Relaxed structures: NbRu2Al

In NbRu2Al, one Ru atom in 16 was replaced by Fe or Co. All runs used one cell of 32 atoms, in which the atoms and the lattice relaxed.

NbRu2Al (Fm-3m), relaxed in r2SCAN (our DFT code):
{"group": "Fm-3m", "cell": {"a": 6.154}, "sites": [["Al", "4b", 0, 0, 0.5], ["Nb", "4a", 0, 0, 0], ["Ru", "8c", 0.25, 0.25, 0.25]]}

NbRu2Al (Fm-3m), relaxed in N12 (VASP):
{"group": "Fm-3m", "cell": {"a": 6.127}, "sites": [["Al", "4b", 0, 0, 0.5], ["Nb", "4a", 0, 0, 0], ["Ru", "8c", 0.25, 0.25, 0.25]]}

NbRu2Al (Fm-3m), relaxed in HSE06 (our DFT code):
{"group": "Fm-3m", "cell": {"a": 6.125}, "sites": [["Al", "4b", 0, 0, 0.5], ["Nb", "4a", 0, 0, 0], ["Ru", "8c", 0.25, 0.25, 0.25]]}

NbRu2Al (Fm-3m), relaxed in HISS (our DFT code):
{"group": "Fm-3m", "cell": {"a": 6.108}, "sites": [["Al", "4b", 0, 0, 0.5], ["Nb", "4a", 0, 0, 0], ["Ru", "8c", 0.25, 0.25, 0.25]]}

Fe substituting for Ru in NbRu2Al (Fm-3m), 1 in 16, relaxed in r2SCAN (our DFT code):
{"group": "F-43m", "cell": {"a": 12.28}, "sites": [["Al", "16e", 0.1239, 0.1239, 0.8761], ["Al", "16e", 0.1256, 0.1256, 0.3744], ["Fe", "4a", 0, 0, 0], ["Nb", "16e", 0.1235, 0.1235, 0.1235], ["Nb", "16e", 0.1251, 0.1251, 0.6251], ["Ru", "4b", 0, 0, 0.5], ["Ru", "4c", 0.25, 0.25, 0.25], ["Ru", "4d", 0.25, 0.25, 0.75], ["Ru", "24f", 0, 0, 0.2491], ["Ru", "24g", 0.0002, 0.25, 0.75]]}

Fe substituting for Ru in NbRu2Al (Fm-3m), 1 in 16, relaxed in PBEsol (our DFT code):
{"group": "F-43m", "cell": {"a": 12.222}, "sites": [["Al", "16e", 0.1238, 0.1238, 0.8762], ["Al", "16e", 0.1256, 0.1256, 0.3744], ["Fe", "4a", 0, 0, 0], ["Nb", "16e", 0.1234, 0.1234, 0.1234], ["Nb", "16e", 0.1251, 0.1251, 0.6251], ["Ru", "4b", 0, 0, 0.5], ["Ru", "4c", 0.25, 0.25, 0.25], ["Ru", "4d", 0.25, 0.25, 0.75], ["Ru", "24f", 0, 0, 0.2493], ["Ru", "24g", 0.0002, 0.25, 0.75]]}

Fe substituting for Ru in NbRu2Al (Fm-3m), 1 in 16, relaxed in N12 (VASP):
{"group": "F-43m", "cell": {"a": 12.224}, "sites": [["Al", "16e", 0.1236, 0.1236, 0.8764], ["Al", "16e", 0.1254, 0.1254, 0.3746], ["Fe", "4a", 0, 0, 0], ["Nb", "16e", 0.1235, 0.1235, 0.1235], ["Nb", "16e", 0.1252, 0.1252, 0.6252], ["Ru", "4b", 0, 0, 0.5], ["Ru", "4c", 0.25, 0.25, 0.25], ["Ru", "4d", 0.25, 0.25, 0.75], ["Ru", "24f", 0, 0, 0.2493], ["Ru", "24g", 0.0002, 0.25, 0.75]]}

Fe substituting for Ru in NbRu2Al (Fm-3m), 1 in 16, relaxed in HSE06 (our DFT code):
{"group": "F-43m", "cell": {"a": 12.224}, "sites": [["Al", "16e", 0.1239, 0.1239, 0.8761], ["Al", "16e", 0.1254, 0.1254, 0.3746], ["Fe", "4a", 0, 0, 0], ["Nb", "16e", 0.1237, 0.1237, 0.1237], ["Nb", "16e", 0.1251, 0.1251, 0.6251], ["Ru", "4b", 0, 0, 0.5], ["Ru", "4c", 0.25, 0.25, 0.25], ["Ru", "4d", 0.25, 0.25, 0.75], ["Ru", "24f", 0, 0, 0.2489], ["Ru", "24g", 0.0002, 0.25, 0.75]]}

Fe substituting for Ru in NbRu2Al (Fm-3m), 1 in 16, relaxed in HISS (our DFT code):
{"group": "F-43m", "cell": {"a": 12.19}, "sites": [["Al", "16e", 0.1239, 0.1239, 0.8761], ["Al", "16e", 0.1254, 0.1254, 0.3746], ["Fe", "4a", 0, 0, 0], ["Nb", "16e", 0.1238, 0.1238, 0.1238], ["Nb", "16e", 0.1251, 0.1251, 0.6251], ["Ru", "4b", 0, 0, 0.5], ["Ru", "4c", 0.25, 0.25, 0.25], ["Ru", "4d", 0.25, 0.25, 0.75], ["Ru", "24f", 0, 0, 0.2489], ["Ru", "24g", 0.0001, 0.25, 0.75]]}

Co substituting for Ru in NbRu2Al (Fm-3m), 1 in 16, relaxed in r2SCAN (our DFT code):
{"group": "F-43m", "cell": {"a": 12.28}, "sites": [["Al", "16e", 0.124, 0.124, 0.876], ["Al", "16e", 0.1253, 0.1253, 0.3747], ["Co", "4a", 0, 0, 0], ["Nb", "16e", 0.1241, 0.1241, 0.1241], ["Nb", "16e", 0.1251, 0.1251, 0.6251], ["Ru", "4b", 0, 0, 0.5], ["Ru", "4c", 0.25, 0.25, 0.25], ["Ru", "4d", 0.25, 0.25, 0.75], ["Ru", "24f", 0, 0, 0.2487], ["Ru", "24g", 0.0002, 0.25, 0.75]]}

Co substituting for Ru in NbRu2Al (Fm-3m), 1 in 16, relaxed in PBEsol (our DFT code):
{"group": "F-43m", "cell": {"a": 12.222}, "sites": [["Al", "16e", 0.124, 0.124, 0.876], ["Al", "16e", 0.1254, 0.1254, 0.3746], ["Co", "4a", 0, 0, 0], ["Nb", "16e", 0.1241, 0.1241, 0.1241], ["Nb", "16e", 0.1252, 0.1252, 0.6252], ["Ru", "4b", 0, 0, 0.5], ["Ru", "4c", 0.25, 0.25, 0.25], ["Ru", "4d", 0.25, 0.25, 0.75], ["Ru", "24f", 0, 0, 0.2488], ["Ru", "24g", 0.0001, 0.25, 0.75]]}

Co substituting for Ru in NbRu2Al (Fm-3m), 1 in 16, relaxed in N12 (VASP):
{"group": "F-43m", "cell": {"a": 12.224}, "sites": [["Al", "16e", 0.1237, 0.1237, 0.8763], ["Al", "16e", 0.1252, 0.1252, 0.3748], ["Co", "4a", 0, 0, 0], ["Nb", "16e", 0.1242, 0.1242, 0.1242], ["Nb", "16e", 0.1252, 0.1252, 0.6252], ["Ru", "4b", 0, 0, 0.5], ["Ru", "4c", 0.25, 0.25, 0.25], ["Ru", "4d", 0.25, 0.25, 0.75], ["Ru", "24f", 0, 0, 0.2488], ["Ru", "24g", 0.0001, 0.25, 0.75]]}

Co substituting for Ru in NbRu2Al (Fm-3m), 1 in 16, relaxed in HSE06 (our DFT code):
{"group": "F-43m", "cell": {"a": 12.219}, "sites": [["Al", "16e", 0.1243, 0.1243, 0.8757], ["Al", "16e", 0.1251, 0.1251, 0.3749], ["Co", "4a", 0, 0, 0], ["Nb", "16e", 0.1246, 0.1246, 0.1246], ["Nb", "16e", 0.1252, 0.1252, 0.6252], ["Ru", "4b", 0, 0, 0.5], ["Ru", "4c", 0.25, 0.25, 0.25], ["Ru", "4d", 0.25, 0.25, 0.75], ["Ru", "24f", 0, 0, 0.2484], ["Ru", "24g", 0.0001, 0.25, 0.75]]}

Co substituting for Ru in NbRu2Al (Fm-3m), 1 in 16, relaxed in HISS (our DFT code):
{"group": "F-43m", "cell": {"a": 12.183}, "sites": [["Al", "16e", 0.1243, 0.1243, 0.8757], ["Al", "16e", 0.1251, 0.1251, 0.3749], ["Co", "4a", 0, 0, 0], ["Nb", "16e", 0.1247, 0.1247, 0.1247], ["Nb", "16e", 0.1252, 0.1252, 0.6252], ["Ru", "4b", 0, 0, 0.5], ["Ru", "4c", 0.25, 0.25, 0.25], ["Ru", "4d", 0.25, 0.25, 0.75], ["Ru", "24f", 0, 0, 0.2484], ["Ru", "24g", 0.0001, 0.25, 0.75]]}
